Relaxed structures: SrWO4

Hydrostatic pressure was applied to SrWO4. The atoms and the lattice relaxed at each pressure.

SrWO4 (I41/a), at 2 GPa, relaxed in PBE (our DFT code):
{"group": "I4_1/a", "origin": 2, "cell": {"a": 5.441, "c": 11.98}, "sites": [["O", "16f", 0.1408, 0.0133, 0.2077], ["Sr", "4b", 0, 0.25, 0.625], ["W", "4a", 0, 0.25, 0.125]]}

SrWO4 (I41/a), at 2 GPa, relaxed in PBEsol (VASP):
{"group": "I4_1/a", "origin": 2, "cell": {"a": 5.379, "c": 11.703}, "sites": [["O", "16f", 0.1488, 0.0148, 0.2099], ["Sr", "4b", 0, 0.25, 0.625], ["W", "4a", 0, 0.25, 0.125]]}

SrWO4 (I41/a), at 4 GPa, relaxed in PBE (our DFT code):
{"group": "I4_1/a", "origin": 2, "cell": {"a": 5.401, "c": 11.844}, "sites": [["O", "16f", 0.1443, 0.0135, 0.2086], ["Sr", "4b", 0, 0.25, 0.625], ["W", "4a", 0, 0.25, 0.125]]}

SrWO4 (I41/a), at 4 GPa, relaxed in PBEsol (VASP):
{"group": "I4_1/a", "origin": 2, "cell": {"a": 5.345, "c": 11.573}, "sites": [["O", "16f", 0.1525, 0.0155, 0.2108], ["Sr", "4b", 0, 0.25, 0.625], ["W", "4a", 0, 0.25, 0.125]]}

SrWO4 (I41/a), at 6 GPa, relaxed in PBE (our DFT code):
{"group": "I4_1/a", "origin": 2, "cell": {"a": 5.367, "c": 11.719}, "sites": [["O", "16f", 0.1476, 0.0139, 0.2095], ["Sr", "4b", 0, 0.25, 0.625], ["W", "4a", 0, 0.25, 0.125]]}

SrWO4 (I41/a), at 6 GPa, relaxed in PBEsol (VASP):
{"group": "I4_1/a", "origin": 2, "cell": {"a": 5.316, "c": 11.453}, "sites": [["O", "16f", 0.1558, 0.0162, 0.2117], ["Sr", "4b", 0, 0.25, 0.625], ["W", "4a", 0, 0.25, 0.125]]}

SrWO4 (I41/a), at 8 GPa, relaxed in PBE (our DFT code):
{"group": "I4_1/a", "origin": 2, "cell": {"a": 5.336, "c": 11.602}, "sites": [["O", "16f", 0.1509, 0.0145, 0.2103], ["Sr", "4b", 0, 0.25, 0.625], ["W", "4a", 0, 0.25, 0.125]]}

SrWO4 (I41/a), at 8 GPa, relaxed in PBEsol (VASP):
{"group": "I4_1/a", "origin": 2, "cell": {"a": 5.29, "c": 11.34}, "sites": [["O", "16f", 0.159, 0.0169, 0.2126], ["Sr", "4b", 0, 0.25, 0.625], ["W", "4a", 0, 0.25, 0.125]]}

SrWO4 (I41/a), at 8 GPa, relaxed in r2SCAN (our DFT code):
{"group": "I4_1/a", "origin": 2, "cell": {"a": 5.301, "c": 11.461}, "sites": [["O", "16f", 0.1536, 0.0164, 0.2109], ["Sr", "4b", 0, 0.25, 0.625], ["W", "4a", 0, 0.25, 0.125]]}
